Computed properties of TaNb2WC2 (P3m1)

TaNb2WC2 was built from TaNb2VC2 (P3m1; itself made from Nb2C by substitution) by replacing V by W.

Method
The geometry is from PBE (VASP, 520 eV cutoff) under symmetry constraints. Values from the machine-learned potential PET-OMAD-S follow a separate relaxation.

Computing times, on virtual CPUs of a shared server
Method | k-points | One run
PBE (VASP) | 15×15×4 | not given
rSCAN (Quantum ESPRESSO) | 15×15×4 | 8.7 min on 8 CPUs
PET-OMAD-S | n/a | under 1 s on 1 CPU
One run is the wall time to compute the 6-atom cell from scratch, at fixed geometry with those k-points, plus any analysis of its bands, orbitals and charges, which differs between methods.

The density of states is a broadened average over interpolated bands, and can be 20% or more from the value at the Fermi level itself. The formation energy's elemental references include diamond-cubic C.

Properties
Formation energy (eV/atom): PBE gives −0.474, PET-OMAD-S gives −0.464
Volume per atom (Å³): PBE gives 13.69, PET-OMAD-S gives 13.35
Bulk modulus (GPa): PET-OMAD-S gives 230
Density of states at E_F (states/eV per atom): PBE gives 0.35

It has no band gap in PBE, and the states at the Fermi level are mainly Nb d, W d and Ta d.

Stability
At 0 K, PET-OMAD-S finds no imaginary vibration in a supercell of 24 atoms.

Structure
The crystal is trigonal (P3m1). Its primitive cell in extended XYZ format, in Å:
6
Lattice="3.1172 0 0 -1.5586 2.6996 0 0 0 9.7638" pbc="T T T"
C 0 1.8 9.703
C 0 1.8 4.907
W 0 0 8.549
Nb 1.559 0.9 1.185
Nb 1.559 0.9 6.163
Ta 0 0 3.667